Computed properties of V3IrNi3Si5 (R3m)

V3IrNi3Si5 was built from V3RuNi3Si5 (R3m; itself made from NiSi2 by substitution) by replacing Ru by Ir.

Method
Structure relaxed by PBEsol in the program VASP. Also run on that structure: r2SCAN (VASP). Relaxed separately: the machine-learned potential MACE-MPA-0.

Computing times, on virtual CPUs of a shared Intel Xeon server
Method | k-points | One run
PBEsol (VASP) | 9×9×9 | not given
r2SCAN (VASP) | 9×9×9 | not given
MACE-MPA-0 | n/a | under 1 s on 1 CPU
PBEsol+DMFT (w2dynamics) | 10×10×10 | 18 min on 16 CPUs
One run is the wall time to compute the 12-atom cell from scratch, at fixed geometry with those k-points, plus any analysis of its bands, orbitals and charges, which differs between methods. DMFT's k-points and times are for primitive cells, which can have fewer atoms, and one run covers its bands and all the iterations of its loop.

The density of states is a broadened average over interpolated bands, and can be 20% or more from the value at the Fermi level itself. The spins were started parallel, and another order may lie lower.

Structure
The crystal is trigonal (R3m). Its primitive cell in fractional coordinates:
a, b, c = 3.811, 3.811, 13.354 Å; α, β, γ = 90°, 98.2°, 60°
Si 0.3869 0.3065 0.0804
Si 0.8752 0.5624 0.3128
Si 0.627 0.1865 0.4405
Si 0.8715 0.0642 0.8073
Si 0.616 0.692 0.924
V 0.129 0.9355 0.1935
V 0.3718 0.8141 0.5577
V 0.1227 0.4387 0.684
Ni 0.5051 0.2475 0.2576
Ni 0.9917 0.5041 0.4876
Ni 0.501 0.7495 0.7515
Ir 0.002 0.999 0.003

Properties
Formation energy (eV/atom): PBEsol gives −0.334, MACE-MPA-0 gives −0.265
Spin moment per atom (μB): PBEsol gives 0.08, r2SCAN gives 0.18
Volume per atom (Å³): PBEsol gives 13.81, MACE-MPA-0 gives 14.17
Bulk modulus (GPa): MACE-MPA-0 gives 134
Density of states within 0.4 eV of E_F (states/eV per atom): PBEsol gives 0.61, r2SCAN gives 0.43

It has no band gap in PBEsol, and the states at the Fermi level are mainly V d. Dynamical mean-field theory (PBEsol+DMFT in w2dynamics; U = 8.5 eV and J = 0.93 eV on Ni d; U = 4.9 eV and J = 0.64 eV on V d) describes the paramagnet at 600 K. Such results depend on U and J. The paramagnet is a Fermi liquid. It has a mass enhancement of 1.5 and no large unscreened d moment.

Stability
At 0 K, MACE-MPA-0 finds no imaginary vibration in a supercell of 48 atoms.